Triclinic Re2SSe2Te from first principles

The starting structure is a calculated one from the Open Quantum Materials Database.

Method
The geometry is from HSE06+D3 (VASP, 450 eV cutoff) under symmetry constraints. Values from r2SCAN+D3(BJ) (our DFT code) and the machine-learned potential PET-OMat-S+D3(BJ) follow a separate relaxation.

Computing times, on virtual CPUs of a shared AMD EPYC server
Method | k-points | One run
HSE06+D3 (VASP) | 3×3×3 | not given
r2SCAN+D3(BJ) (our DFT code) | 4×4×4 | 95 s on 1 CPU
LAK (VASP) | 4×4×4 | not given
HISS (our DFT code) | 3×3×3 | 77 s on 2 CPUs
G0W0@r2SCAN (VASP) | 3×4×4 | not given
PET-OMat-S+D3(BJ) | n/a | under 1 s on 1 CPU
One run is the wall time to compute the 12-atom cell from scratch, at fixed geometry with those k-points, plus any analysis of its bands, orbitals and charges, which differs between methods. Semilocal runs correct the energies, forces and stresses of HSE06+D3 (VASP) and HISS (our DFT code) for a coarse k-mesh, and a single run's time leaves them out.

Spin-orbit coupling is left out of the properties listed below, though the crystal holds Re and Te. The formation energy's elemental references include the S8 molecule. HSE06+D3 (VASP): In tests on layered crystals, this functional mostly had a layer's own lattice within 1%, but put the layers 2 to 3% too far apart. The HSE06+D3 k-mesh is coarse, which can put its gap about 0.05 eV off.

Properties
Band gap (eV): HSE06+D3 gives 1.40, r2SCAN+D3(BJ) gives 0.94
Formation energy (eV/atom): r2SCAN+D3(BJ) gives −0.454, PET-OMat-S+D3(BJ) gives −0.388
Volume per atom (Å³): HSE06+D3 gives 21.32, r2SCAN+D3(BJ) gives 21.48, PET-OMat-S+D3(BJ) gives 20.88
Bulk modulus (GPa): PET-OMat-S+D3(BJ) gives 60
Harmonic-mean electron mass (m_e): r2SCAN+D3(BJ) gives 1.405

In HSE06+D3 the gap is indirect.

Stability
At 0 K, rVV10 in our DFT code finds no imaginary vibration at the zone centre.

Structure
data_Re2SSe2Te
_symmetry_space_group_name_H-M 'P-1'
_symmetry_Int_Tables_number 2
_cell_length_a 6.591
_cell_length_b 6.751
_cell_length_c 6.782
_cell_angle_alpha 90.26
_cell_angle_beta 103.52
_cell_angle_gamma 118.34
loop_
_atom_site_label
_atom_site_fract_x
_atom_site_fract_y
_atom_site_fract_z
S1 0.2224 0.0916 0.2599
Se1 0.7649 0.1432 0.2569
Se2 0.2441 0.6247 0.1826
Te1 0.2841 0.4036 0.7573
Re1 0.0112 0.2059 0.0042
Re2 0.4307 0.1745 0.0115